Relaxed structures: CSi9

A uniaxial stress strained CSi9 along [001]. Positive strain is tensile. Indices refer to the conventional cell of the ordered crystal (Cm). The atoms and the rest of the lattice relaxed, so that the only stress is the imposed one.

CSi9 (Cm), relaxed in r2SCAN (VASP):
{"group": "Cm", "cell": {"a": 12.23, "b": 3.686, "c": 9.07, "beta": 119.47}, "sites": [["C", "2a", 0.1999, 0, 0.0527], ["Si", "2a", 0.0063, 0, 0.507], ["Si", "2a", 0.1085, 0.5, 0.6704], ["Si", "2a", 0.1208, 0.5, 0.9375], ["Si", "2a", 0.1937, 0, 0.2607], ["Si", "2a", 0.295, 0.5, 0.4301], ["Si", "2a", 0.3061, 0.5, 0.6949], ["Si", "2a", 0.3709, 0, 0.0946], ["Si", "2a", 0.4064, 0, 0.8615], ["Si", "2a", 0.4925, 0.5, 0.2407]]}

CSi9 (Cm), -1.2% uniaxial strain along [001], relaxed in r2SCAN (VASP):
{"group": "Cm", "cell": {"a": 12.216, "b": 3.693, "c": 8.961, "beta": 119.13}, "sites": [["C", "2a", 0.1999, 0, 0.0521], ["Si", "2a", 0.0061, 0, 0.5077], ["Si", "2a", 0.1085, 0.5, 0.6697], ["Si", "2a", 0.1211, 0.5, 0.938], ["Si", "2a", 0.1934, 0, 0.2612], ["Si", "2a", 0.2949, 0.5, 0.4297], ["Si", "2a", 0.3064, 0.5, 0.6958], ["Si", "2a", 0.3706, 0, 0.0949], ["Si", "2a", 0.407, 0, 0.8612], ["Si", "2a", 0.492, 0.5, 0.2397]]}

CSi9 (Cm), -1.2% uniaxial strain along [001], relaxed in PBE (VASP):
{"group": "Cm", "cell": {"a": 12.275, "b": 3.712, "c": 9.002, "beta": 119.15}, "sites": [["C", "2a", 0.1996, 0, 0.0517], ["Si", "2a", 0.0063, 0, 0.5077], ["Si", "2a", 0.1087, 0.5, 0.6704], ["Si", "2a", 0.1217, 0.5, 0.9392], ["Si", "2a", 0.1932, 0, 0.2605], ["Si", "2a", 0.2949, 0.5, 0.4292], ["Si", "2a", 0.3066, 0.5, 0.6957], ["Si", "2a", 0.37, 0, 0.0946], ["Si", "2a", 0.4073, 0, 0.8617], ["Si", "2a", 0.4919, 0.5, 0.2394]]}

CSi9 (Cm), -2.4% uniaxial strain along [001], relaxed in r2SCAN (VASP):
{"group": "Cm", "cell": {"a": 12.205, "b": 3.702, "c": 8.852, "beta": 118.79}, "sites": [["C", "2a", 0.1998, 0, 0.0514], ["Si", "2a", 0.006, 0, 0.5084], ["Si", "2a", 0.1086, 0.5, 0.669], ["Si", "2a", 0.1215, 0.5, 0.9385], ["Si", "2a", 0.1931, 0, 0.2618], ["Si", "2a", 0.2949, 0.5, 0.4292], ["Si", "2a", 0.3068, 0.5, 0.6968], ["Si", "2a", 0.3703, 0, 0.0952], ["Si", "2a", 0.4076, 0, 0.8609], ["Si", "2a", 0.4915, 0.5, 0.2387]]}

CSi9 (Cm), -2.4% uniaxial strain along [001], relaxed in PBE (VASP):
{"group": "Cm", "cell": {"a": 12.263, "b": 3.721, "c": 8.893, "beta": 118.81}, "sites": [["C", "2a", 0.1995, 0, 0.051], ["Si", "2a", 0.0061, 0, 0.5085], ["Si", "2a", 0.1087, 0.5, 0.6697], ["Si", "2a", 0.1221, 0.5, 0.9398], ["Si", "2a", 0.1928, 0, 0.2611], ["Si", "2a", 0.2948, 0.5, 0.4286], ["Si", "2a", 0.3069, 0.5, 0.6967], ["Si", "2a", 0.3697, 0, 0.0949], ["Si", "2a", 0.408, 0, 0.8614], ["Si", "2a", 0.4913, 0.5, 0.2383]]}

CSi9 (Cm), -3.6% uniaxial strain along [001], relaxed in r2SCAN (VASP):
{"group": "Cm", "cell": {"a": 12.194, "b": 3.711, "c": 8.743, "beta": 118.46}, "sites": [["C", "2a", 0.1998, 0, 0.0507], ["Si", "2a", 0.0058, 0, 0.5093], ["Si", "2a", 0.1086, 0.5, 0.6681], ["Si", "2a", 0.1219, 0.5, 0.9392], ["Si", "2a", 0.1928, 0, 0.2625], ["Si", "2a", 0.2948, 0.5, 0.4286], ["Si", "2a", 0.3071, 0.5, 0.698], ["Si", "2a", 0.37, 0, 0.0955], ["Si", "2a", 0.4083, 0, 0.8606], ["Si", "2a", 0.4909, 0.5, 0.2376]]}

CSi9 (Cm), -3.6% uniaxial strain along [001], relaxed in PBE (VASP):
{"group": "Cm", "cell": {"a": 12.253, "b": 3.731, "c": 8.784, "beta": 118.48}, "sites": [["C", "2a", 0.1994, 0, 0.0502], ["Si", "2a", 0.0059, 0, 0.5093], ["Si", "2a", 0.1088, 0.5, 0.6689], ["Si", "2a", 0.1226, 0.5, 0.9406], ["Si", "2a", 0.1924, 0, 0.2617], ["Si", "2a", 0.2947, 0.5, 0.4279], ["Si", "2a", 0.3073, 0.5, 0.6979], ["Si", "2a", 0.3694, 0, 0.0953], ["Si", "2a", 0.4088, 0, 0.8611], ["Si", "2a", 0.4906, 0.5, 0.2371]]}

CSi9 (Cm), -3.6% uniaxial strain along [001], other dimensions held, relaxed in r2SCAN (VASP):
{"group": "Cm", "cell": {"a": 12.125, "b": 3.685, "c": 8.743, "beta": 118.57}, "sites": [["C", "2a", 0.1994, 0, 0.0503], ["Si", "2a", 0.006, 0, 0.5091], ["Si", "2a", 0.1087, 0.5, 0.669], ["Si", "2a", 0.122, 0.5, 0.9395], ["Si", "2a", 0.1926, 0, 0.2618], ["Si", "2a", 0.2947, 0.5, 0.4286], ["Si", "2a", 0.3071, 0.5, 0.6974], ["Si", "2a", 0.3699, 0, 0.0952], ["Si", "2a", 0.4084, 0, 0.861], ["Si", "2a", 0.4911, 0.5, 0.2381]]}

CSi9 (Cm), -3.6% uniaxial strain along [001], other dimensions held, relaxed in PBE (VASP):
{"group": "Cm", "cell": {"a": 12.182, "b": 3.703, "c": 8.784, "beta": 118.6}, "sites": [["C", "2a", 0.199, 0, 0.0498], ["Si", "2a", 0.0062, 0, 0.5091], ["Si", "2a", 0.1089, 0.5, 0.6698], ["Si", "2a", 0.1228, 0.5, 0.9409], ["Si", "2a", 0.1923, 0, 0.2611], ["Si", "2a", 0.2946, 0.5, 0.428], ["Si", "2a", 0.3073, 0.5, 0.6973], ["Si", "2a", 0.3693, 0, 0.0949], ["Si", "2a", 0.4089, 0, 0.8615], ["Si", "2a", 0.4909, 0.5, 0.2376]]}
